Ag5Zn4 (I4/mmm)

Ag5Zn4 was modelled from Ag5Cu4 (I4/mmm) by replacing Cu by Zn.

How was it computed?
We optimised the atoms and lattice with plane-wave r2SCAN in VASP, keeping the symmetry. For comparison we relaxed it with PBEsol (VASP) and the machine-learned potential PET-OMat-S.

Computing times, on virtual CPUs of a shared Intel Xeon server
Method | k-points | One run
r2SCAN (VASP) | 12×12×12 | 6.1 min on 16 CPUs
PBEsol (VASP) | 12×12×12 | 2.4 min on 8 CPUs
PET-OMat-S | n/a | under 1 s on 1 CPU
One run is the wall time to compute the 9-atom cell from scratch, at fixed geometry with those k-points, plus any analysis of its bands, orbitals and charges, which differs between methods.

The density of states is a broadened average over interpolated bands, and can be 20% or more from the value at the Fermi level itself.

Where are the atoms?
data_Ag5Zn4
_symmetry_space_group_name_H-M 'I4/mmm'
_symmetry_Int_Tables_number 139
_cell_length_a 2.897
_cell_length_b 2.897
_cell_length_c 34.141
_cell_angle_alpha 90
_cell_angle_beta 90
_cell_angle_gamma 90
loop_
_atom_site_label
_atom_site_fract_x
_atom_site_fract_y
_atom_site_fract_z
Zn1 0 0 0.2249
Zn2 0 0 0.3251
Ag1 0 0 0
Ag2 0 0 0.1208
Ag3 0 0 0.44

What does the calculation predict?
Formation energy (eV/atom): r2SCAN gives 0.000, PBEsol gives −0.010, PET-OMat-S gives −0.011
Volume per atom (Å³): r2SCAN gives 15.91, PBEsol gives 15.49, PET-OMat-S gives 16.55
Bulk modulus (GPa): PET-OMat-S gives 80
Density of states at E_F (states/eV per atom): r2SCAN gives 0.25, PBEsol gives 0.26

It has no band gap in r2SCAN.

What is known of its stability?
At 0 K, PET-OMat-S finds no imaginary vibration in a supercell of 36 atoms.